Relaxed structures: Hf3Nb2Al3

In Hf3Nb2Al3, one Nb atom in 8 was replaced by Zr or Mo. All runs used one cell of 32 atoms, in which the atoms and the lattice relaxed.

Zr substituting for Nb in Hf3Nb2Al3 (P63/mcm), 1 in 8, relaxed in PBEsol (VASP):
{"group": "P312", "cell": {"a": 8.033, "c": 10.612}, "sites": [["Al", "6l", 0.3328, 0.0684, 0.3757], ["Al", "6l", 0.3383, 0.0697, 0.8711], ["Hf", "6l", 0.0934, 0.427, 0.6244], ["Hf", "6l", 0.0941, 0.4275, 0.1255], ["Nb", "1b", 0, 0, 0.5], ["Nb", "1e", "2/3", "1/3", 0], ["Nb", "1f", "2/3", "1/3", 0.5], ["Nb", "2g", 0, 0, 0.2515], ["Nb", "2i", "2/3", "1/3", 0.253], ["Zr", "1a", 0, 0, 0]]}

Mo substituting for Nb in Hf3Nb2Al3 (P63/mcm), 1 in 8, relaxed in PBEsol (VASP):
{"group": "P312", "cell": {"a": 8.0, "c": 10.547}, "sites": [["Al", "6l", 0.3291, 0.0686, 0.8785], ["Al", "6l", 0.3334, 0.0691, 0.3744], ["Hf", "6l", 0.0925, 0.4256, 0.6256], ["Hf", "6l", 0.0932, 0.4276, 0.1249], ["Mo", "1a", 0, 0, 0], ["Nb", "1b", 0, 0, 0.5], ["Nb", "1e", "2/3", "1/3", 0], ["Nb", "1f", "2/3", "1/3", 0.5], ["Nb", "2g", 0, 0, 0.2486], ["Nb", "2i", "2/3", "1/3", 0.2479]]}
